Relaxed structures: MoRh2Zn

Films of MoRh2Zn with (110) faces were cut to different thicknesses. Each has the bulk's composition, and bare surfaces. The in-plane lattice was held at the bulk's, and all atoms relaxed.

MoRh2Zn (P4/mmm), relaxed in LDA (SIESTA):
{"group": "P4/mmm", "cell": {"a": 2.777, "c": 6.999}, "sites": [["Mo", "1a", 0, 0, 0], ["Rh", "2h", 0.5, 0.5, 0.2568], ["Zn", "1b", 0, 0, 0.5]]}

The (110) surface of MoRh2Zn (P4/mmm), 3.9 Å film, relaxed in r2SCAN (VASP):
8
Lattice="7.0724 0 0 0 3.9774 0 0 0 14.9748" pbc="T T F"
Zn 3.536 1.989 6.423
Rh 1.817 0 6.52
Rh 5.255 0 6.52
Mo 0 1.989 6.686
Mo 0 0 8.289
Rh 1.817 1.989 8.455
Rh 5.255 1.989 8.455
Zn 3.536 0 8.552

The (110) surface of MoRh2Zn (P4/mmm), 3.9 Å film, relaxed in PBEsol (VASP):
8
Lattice="7.058 0 0 0 3.9495 0 0 0 14.9748" pbc="T T F"
Zn 3.529 1.975 6.421
Rh 1.804 0 6.533
Rh 5.254 0 6.533
Mo 0 1.975 6.678
Mo 0 0 8.297
Rh 1.804 1.975 8.442
Rh 5.254 1.975 8.442
Zn 3.529 0 8.553

The (110) surface of MoRh2Zn (P4/mmm), 3.9 Å film, relaxed in LDA (SIESTA):
8
Lattice="7.0006 0 0 0 3.9274 0 0 0 14.9748" pbc="T T F"
Rh 1.789 0 6.53
Rh 5.212 0 6.53
Zn 3.5 1.964 6.464
Mo 0 1.964 6.67
Mo 0 0 8.305
Rh 1.789 1.964 8.445
Rh 5.212 1.964 8.445
Zn 3.5 0 8.511

The (110) surface of MoRh2Zn (P4/mmm), 5.9 Å film, relaxed in r2SCAN (VASP):
12
Lattice="7.0724 0 0 0 3.9774 0 0 0 16.9497" pbc="T T F"
Zn 3.536 1.989 6.31
Rh 1.754 0 6.499
Rh 5.318 0 6.499
Mo 0 1.989 6.69
Mo 0 0 8.475
Zn 3.536 0 8.475
Rh 1.871 1.989 8.475
Rh 5.202 1.989 8.475
Mo 0 1.989 10.26
Rh 1.754 0 10.45
Rh 5.318 0 10.45
Zn 3.536 1.989 10.639

The (110) surface of MoRh2Zn (P4/mmm), 5.9 Å film, relaxed in PBEsol (VASP):
12
Lattice="7.058 0 0 0 3.9495 0 0 0 16.9497" pbc="T T F"
Zn 3.529 1.975 6.325
Rh 1.752 0 6.521
Rh 5.306 0 6.521
Mo 0 1.975 6.689
Mo 0 0 8.475
Zn 3.529 0 8.475
Rh 1.853 1.975 8.475
Rh 5.205 1.975 8.475
Mo 0 1.975 10.261
Rh 1.752 0 10.429
Rh 5.306 0 10.429
Zn 3.529 1.975 10.625

The (110) surface of MoRh2Zn (P4/mmm), 5.9 Å film, relaxed in LDA (SIESTA):
12
Lattice="7.0006 0 0 0 3.9274 0 0 0 16.9497" pbc="T T F"
Zn 3.5 1.964 6.378
Rh 1.75 0 6.531
Rh 5.251 0 6.531
Mo 0 1.964 6.681
Mo 0 0 8.475
Zn 3.5 0 8.475
Rh 1.842 1.964 8.475
Rh 5.159 1.964 8.475
Mo 0 1.964 10.269
Rh 1.75 0 10.418
Rh 5.251 0 10.418
Zn 3.5 1.964 10.571

The (110) surface of MoRh2Zn (P4/mmm), 7.9 Å film, relaxed in r2SCAN (VASP):
16
Lattice="7.0724 0 0 0 3.9774 0 0 0 18.9245" pbc="T T F"
Zn 3.536 1.989 6.314
Rh 1.716 0 6.472
Rh 5.357 0 6.472
Mo 0 1.989 6.761
Zn 3.536 0 8.34
Mo 0 0 8.495
Rh 1.886 1.989 8.471
Rh 5.186 1.989 8.471
Mo 0 1.989 10.43
Rh 1.886 0 10.454
Rh 5.186 0 10.454
Zn 3.536 1.989 10.585
Mo 0 0 12.164
Rh 1.716 1.989 12.452
Rh 5.357 1.989 12.452
Zn 3.536 0 12.611

The (110) surface of MoRh2Zn (P4/mmm), 7.9 Å film, relaxed in PBEsol (VASP):
16
Lattice="7.058 0 0 0 3.9495 0 0 0 18.9245" pbc="T T F"
Zn 3.529 1.975 6.329
Rh 1.707 0 6.497
Rh 5.351 0 6.497
Mo 0 1.975 6.764
Zn 3.529 0 8.353
Mo 0 0 8.506
Rh 1.871 1.975 8.477
Rh 5.187 1.975 8.477
Rh 1.871 0 10.448
Rh 5.187 0 10.448
Mo 0 1.975 10.418
Zn 3.529 1.975 10.572
Mo 0 0 12.161
Rh 1.707 1.975 12.427
Rh 5.351 1.975 12.427
Zn 3.529 0 12.595

The (110) surface of MoRh2Zn (P4/mmm), 7.9 Å film, relaxed in LDA (SIESTA):
16
Lattice="7.0006 0 0 0 3.9274 0 0 0 18.9245" pbc="T T F"
Zn 3.5 1.964 6.388
Rh 1.71 0 6.513
Rh 5.291 0 6.513
Mo 0 1.964 6.759
Zn 3.5 0 8.376
Mo 0 0 8.505
Rh 1.858 1.964 8.484
Rh 5.143 1.964 8.484
Rh 1.858 0 10.441
Rh 5.143 0 10.441
Mo 0 1.964 10.42
Zn 3.5 1.964 10.548
Mo 0 0 12.166
Rh 1.71 1.964 12.411
Rh 5.291 1.964 12.411
Zn 3.5 0 12.537
